Relaxed structures: Na2Nb2O3Se3

In Na2Nb2O3Se3, every Na atom was replaced by K or Ag. Each began in the structure of Na2Nb2O3Se3, and the atoms and the lattice relaxed within its symmetry.

Ag2Nb2O3Se3 (R3), held on the lattice of Na2Nb2O3Se3, relaxed in PBE:
{"group": "R3", "cell": {"a": 6.177, "c": 16.897}, "sites": [["Ag", "3a", 0, 0, 0.2973], ["Ag", "3a", 0, 0, 0.7385], ["Nb", "3a", 0, 0, 0.5245], ["Nb", "3a", 0, 0, 0.9513], ["O", "9b", 0.0003, 0.5275, 0.2373], ["Se", "9b", 0.0121, 0.4108, 0.74]]}
